Computed properties of PtV2S2Se4 (C2/m)

PtV2S2Se4 was modelled from PdV2S2Se4 (C2/m) by replacing Pd by Pt.

Structure relaxed by r2SCAN+D3(BJ) in our DFT code. Also run on that structure: the hybrid HSE06+D3(BJ) (our DFT code). Relaxed separately: rVV10 (our DFT code).

Computing times, on virtual CPUs of a shared Intel Xeon server
Method | k-points | One run
r2SCAN+D3(BJ) (our DFT code) | 10×10×10 | 2.5 min on 4 CPUs
r2SCAN+D3(BJ) (VASP) | 10×10×10 | not given
rVV10 (our DFT code) | 10×10×10 | 92 s on 6 CPUs
r2SCAN (our DFT code) | 10×10×10 | 2.9 min on 2 CPUs
HSE06+D3(BJ) (our DFT code) | 10×10×10 | 4 min on 16 CPUs
PBEsol+DMFT (w2dynamics) | 12×12×12 | not given
One run is the wall time to compute the 9-atom cell from scratch, at fixed geometry with those k-points, plus any analysis of its bands, orbitals and charges, which differs between methods. DMFT's k-points and times are for primitive cells, which can have fewer atoms, and one run covers its bands and all the iterations of its loop.

The formation energy's elemental references include the S8 molecule. HSE06+D3(BJ) tends to make a metal's bands too wide and its moments too large, so a GGA is often nearer to measurement. The density of states is a broadened average over interpolated bands, and can be 20% or more from the value at the Fermi level itself.

data_PtV2S2Se4
_symmetry_space_group_name_H-M 'C2/m'
_symmetry_Int_Tables_number 12
_cell_length_a 12.132
_cell_length_b 3.155
_cell_length_c 9.866
_cell_angle_alpha 90
_cell_angle_beta 114.41
_cell_angle_gamma 90
loop_
_atom_site_label
_atom_site_fract_x
_atom_site_fract_y
_atom_site_fract_z
S1 0.2085 0 0.1314
V1 0.6727 0 0.2866
Se1 0.0026 0 0.249
Se2 0.3341 0 0.451
Pt1 0 0 0

Property | r2SCAN+D3(BJ) | HSE06+D3(BJ) | rVV10
Formation energy (eV/atom) | −0.704 | n/a | −0.591
Volume per atom (Å³) | 19.10 | n/a | 20.04
Density of states at E_F (states/eV per atom) | 0.23 | 0.16 | 0.26

It has no band gap in r2SCAN+D3(BJ), and the states at the Fermi level are mainly V d and Se p. It has none in HSE06+D3(BJ) either. Dynamical mean-field theory (PBEsol+DMFT in w2dynamics; U = 4.9 eV and J = 0.64 eV on V d; a static U of 3 eV on S p and 3 eV on Se p) describes the paramagnet at 600 K. Such results depend on U and J, and some true Mott insulators stay metals. The paramagnet is a Fermi liquid. It has a mass enhancement of 1.1 and no large unscreened d moment.